Computed properties of SrCd2O3 (Immm)

This crystal was derived from SrZn2O3 (Immm) by replacing Zn by Cd.

How was it computed?
Our DFT code relaxed the cell in r2SCAN, with our DFT code's soft PAW datasets, plane waves to 500 eV, Gaussian smearing of 0.02 eV. That geometry also served for the hybrid HSE06 (our DFT code). A copy was also relaxed with PBEsol (our DFT code).

Computing times, on virtual CPUs of a shared AMD EPYC server
Method | k-points | One run
r2SCAN (our DFT code) | 8×8×8 | 60 s on 1 CPU
PBEsol (our DFT code) | 8×8×8 | 37 s on 1 CPU
r2SCAN+D4 (our DFT code) | 8×8×8 | 26 s on 1 CPU
LMBJ (VASP) | 8×8×8 | not given
HSE06 (our DFT code) | 4×4×4 | 30 s on 1 CPU
DD-RSH-CAM (our DFT code) | 4×4×4 | 46 s on 1 CPU
One run is the wall time to compute the 6-atom cell from scratch, at fixed geometry with those k-points, plus any analysis of its bands, orbitals and charges, which differs between methods. One run of DD-RSH-CAM (our DFT code) leaves out the run for its permittivity.

A machine-learned potential finds that this structure, once disturbed, distorts and gains at least 62 meV per atom.

What does the calculation predict?
Property | Method and value
Band gap (eV) | r2SCAN gives 0.53, HSE06 gives 1.33, PBEsol gives 0.05
Formation energy (eV/atom) | r2SCAN gives −1.756, PBEsol gives −1.586
Volume per atom (Å³) | r2SCAN gives 14.93, PBEsol gives 14.71
Bulk modulus (GPa) | PBEsol gives 105
Harmonic-mean electron mass (m_e) | r2SCAN gives 0.234
Harmonic-mean hole mass (m_e) | r2SCAN gives 1.09

In r2SCAN the gap is indirect; the valence edge is mainly O p; the conduction edge is mainly Cd s and O s. The hybrid DD-RSH-CAM in our DFT code disagrees on the band gap, giving 2.21 eV. LMBJ in the program VASP disagrees on the band gap, giving 1.76 eV. The cohesive energies that follow leave out zero-point motion and spin-orbit coupling. Auxiliary-field quantum Monte Carlo (AFQMC, in our DFT code with VASP) gives a cohesive energy of 3.80 ± 0.10 eV/atom at the r2SCAN geometry, while PBEsol gives 3.97, r2SCAN gives 3.82, Hartree-Fock gives 2.01 and the RPA on Hartree-Fock's orbitals gives 3.37.

What is known of its stability?
At 0 K, r2SCAN finds it unstable, with imaginary vibration at the zone centre (down to 126i cm⁻¹).

Where are the atoms?
The crystal is orthorhombic, Immm (No. 71), with a = 3.397 Å, b = 4.573 Å, c = 11.534 Å. Its sites are O 2c (0, 0, 1/2), 4j (1/2, 0, 0.1785); Cd 4i (0, 0, 0.3131); Sr 2a (0, 0, 0).